Computed properties of SnHfS2Se2 (P-3m1)

This crystal was derived from SnPtS2Se2 (P-3m1; itself made from PtSe2 by substitution) by replacing Pt by Hf.

We optimised the atoms and lattice with plane-wave PBE+D3(BJ) in VASP, keeping the symmetry. We then ran SCAN (VASP) and LDA (GPAW) on the result.

Computing times, on virtual CPUs of a shared server
Method | k-points | One run
PBE+D3(BJ) (VASP) | 12×12×4 | not given
LDA (GPAW) | 12×12×4 | 2.6 min on 2 CPUs
SCAN (VASP) | 12×12×4 | not given
One run is the wall time to compute the 6-atom cell from scratch, at fixed geometry with those k-points, plus any analysis of its bands, orbitals and charges, which differs between methods.

The formation energy's elemental references include the S8 molecule.

Band gap (eV): PBE+D3(BJ) gives 0.11, SCAN gives 0.38, LDA gives 0.00
Formation energy (eV/atom): PBE+D3(BJ) gives −0.933
Volume per atom (Å³): PBE+D3(BJ) gives 23.26

The crystal is trigonal (P-3m1). Its primitive cell in extended XYZ format, in Å:
6
Lattice="1.8459 -3.1972 0 1.8459 3.1972 0 0 0 11.825" pbc="T T T"
S 1.846 -1.066 1.47
S 1.846 1.066 10.355
Se 1.846 1.066 4.317
Se 1.846 -1.066 7.508
Sn 0 0 0
Hf 0 0 5.912

Hf has 6 Se at 2.66 Å; Sn has 6 S at 2.59 Å.